Relaxed structures: SnGeO4

Films of SnGeO4 with (100) faces were cut to different thicknesses. Each has the bulk's composition, and bare surfaces. The in-plane lattice was held at the bulk's, and all atoms relaxed.

The (100) surface of SnGeO4 (I-4m2), 3.9 Å film, relaxed in r2SCAN (VASP):
12
Lattice="3.8635 0 0 0 9.6855 0 0 0 14.9604" pbc="T T F"
O 0 8.86 6.228
O 1.932 2.989 6.279
O 0 5.46 6.492
Sn 1.932 4.872 6.916
O 1.932 6.887 6.87
Ge 0 7.253 6.979
Sn 0 0.029 8.044
Ge 1.932 2.41 7.982
O 0 2.044 8.091
O 1.932 0.618 8.469
O 1.932 4.017 8.733
O 0 7.832 8.681

The (100) surface of SnGeO4 (I-4m2), 3.9 Å film, relaxed in PBE (GPAW):
12
Lattice="3.9111 0 0 0 9.7993 0 0 0 14.9604" pbc="T T F"
O 1.956 3.063 6.202
O 0 8.938 6.236
O 0 5.537 6.48
Sn 1.956 4.933 6.911
O 1.956 6.948 6.968
Ge 0 7.329 7.043
Ge 1.956 2.429 7.917
Sn 0 0.033 8.049
O 0 2.048 7.992
O 1.956 0.638 8.48
O 1.956 4.038 8.724
O 0 7.963 8.758

The (100) surface of SnGeO4 (I-4m2), 5.9 Å film, relaxed in r2SCAN (VASP):
18
Lattice="3.8635 0 0 0 9.6855 0 0 0 16.9209" pbc="T T F"
O 0 5.458 5.953
Sn 1.932 4.85 6.48
O 1.932 6.904 6.466
O 1.932 2.906 6.575
Ge 0 7.174 6.809
O 0 8.909 6.768
Sn 0 0.275 8.46
O 1.932 0.777 8.46
O 0 2.313 8.46
Ge 1.932 2.665 8.46
O 1.932 4.572 8.46
O 0 6.585 8.46
Ge 0 7.174 10.112
O 0 8.909 10.152
O 1.932 2.906 10.346
Sn 1.932 4.85 10.441
O 1.932 6.904 10.455
O 0 5.458 10.968

The (100) surface of SnGeO4 (I-4m2), 5.9 Å film, relaxed in PBE (GPAW):
18
Lattice="3.9111 0 0 0 9.7993 0 0 0 16.9209" pbc="T T F"
O 0 5.527 5.918
O 1.956 6.982 6.429
O 1.956 2.957 6.547
Sn 1.956 4.917 6.467
O 0 9.025 6.742
Ge 0 7.257 6.791
Sn 0 0.271 8.46
O 1.956 0.78 8.46
O 0 2.315 8.46
Ge 1.956 2.696 8.46
O 1.956 4.622 8.46
O 0 6.631 8.46
Ge 0 7.257 10.13
O 0 9.025 10.179
O 1.956 2.957 10.374
Sn 1.956 4.917 10.454
O 1.956 6.982 10.491
O 0 5.527 11.003

The (100) surface of SnGeO4 (I-4m2), 7.8 Å film, relaxed in r2SCAN (VASP):
24
Lattice="3.8635 0 0 0 9.6855 0 0 0 18.8813" pbc="T T F"
O 0 5.422 6.221
O 0 8.905 6.368
O 1.932 2.882 6.589
O 1.932 6.851 6.62
Sn 1.932 4.82 6.684
Ge 0 7.215 6.801
Sn 0 0.042 8.231
O 1.932 0.594 8.283
O 0 2.127 8.438
Ge 1.932 2.48 8.414
O 1.932 4.409 8.638
O 0 7.523 8.562
O 0 9.252 10.243
O 1.932 2.681 10.319
O 1.932 6.97 10.444
Ge 0 7.323 10.467
O 0 5.437 10.598
Sn 1.932 4.885 10.65
Ge 1.932 2.373 12.081
Sn 0 9.662 12.197
O 0 2.008 12.262
O 0 7.725 12.292
O 1.932 4.062 12.513
O 1.932 0.579 12.66

The (100) surface of SnGeO4 (I-4m2), 7.8 Å film, relaxed in PBE (GPAW):
24
Lattice="3.9111 0 0 0 9.7993 0 0 0 18.8813" pbc="T T F"
O 0 5.484 6.184
O 0 9.018 6.331
O 1.956 2.933 6.533
O 1.956 6.922 6.574
Sn 1.956 4.883 6.656
Ge 0 7.299 6.771
Sn 0 0.034 8.222
O 1.956 0.597 8.266
O 0 2.128 8.41
Ge 1.956 2.507 8.381
O 1.956 4.455 8.62
O 0 7.637 8.558
O 1.956 2.737 10.323
O 0 9.354 10.261
O 1.956 7.027 10.471
Ge 0 7.406 10.5
O 0 5.497 10.615
Sn 1.956 4.934 10.659
Ge 1.956 2.399 12.11
Sn 0 9.782 12.225
O 0 2.023 12.308
O 0 7.833 12.348
O 1.956 4.119 12.551
O 1.956 0.584 12.697
